Computed properties of K2AgRhCl6 (Fm-3m)

This crystal was derived from Rb2AgRhCl6 (Fm-3m) by replacing Rb by K.

How was it computed?
We optimised the atoms and lattice with plane-wave HSE06 in VASP, keeping the symmetry. For comparison we relaxed it with r2SCAN (VASP) and the machine-learned potential PET-OMAD-S.

Computing times, on virtual CPUs of a shared Intel Xeon server
Method | k-points | One run
HSE06 (VASP) | 3×3×3 | 6.5 min on 16 CPUs
r2SCAN (VASP) | 5×5×5 | 3.5 min on 1 CPU
SCAN (VASP) | 5×5×5 | 5.2 min on 1 CPU
OFR2 (VASP) | 5×5×5 | 2.4 min on 1 CPU
PET-OMAD-S | n/a | under 1 s on 1 CPU
One run is the wall time to compute the 10-atom cell from scratch, at fixed geometry with those k-points, plus any analysis of its bands, orbitals and charges, which differs between methods. Semilocal runs correct the energies, forces and stresses of HSE06 (VASP) for a coarse k-mesh, and a single run's time leaves them out.

A machine-learned potential finds that this structure, once disturbed, distorts and gains at least 21 meV per atom. The HSE06 k-mesh is coarse, which can put its gap about 0.05 eV off.

Where are the atoms?
data_K2AgRhCl6
_symmetry_space_group_name_H-M 'Fm-3m'
_symmetry_Int_Tables_number 225
_cell_length_a 10.048
_cell_length_b 10.048
_cell_length_c 10.048
_cell_angle_alpha 90
_cell_angle_beta 90
_cell_angle_gamma 90
loop_
_atom_site_label
_atom_site_fract_x
_atom_site_fract_y
_atom_site_fract_z
Cl1 0 0 0.2666
K1 0.25 0.25 0.25
Rh1 0 0 0.5
Ag1 0 0 0

Ag has 6 Cl at 2.68 Å; Rh has 6 Cl at 2.34 Å.

What does the calculation predict?
Property | HSE06 | r2SCAN | PET-OMAD-S
Band gap (eV) | 2.35 | 1.03 | n/a
Formation energy (eV/atom) | −1.283 | −1.369 | −1.158
Volume per atom (Å³) | 25.36 | 24.77 | 24.15
Bulk modulus (GPa) | n/a | n/a | 39
Harmonic-mean electron mass (m_e) | 0.428 | 0.461 | n/a
Harmonic-mean hole mass (m_e) | 2.54 | 2.50 | n/a

In HSE06 the gap is direct. Local-orbital LDA in the program SIESTA disagrees on the band gap, giving 0.37 eV.

What is known of its stability?
At 0 K, PET-OMAD-S finds it unstable, with imaginary vibration at the zone centre (down to 64i cm⁻¹).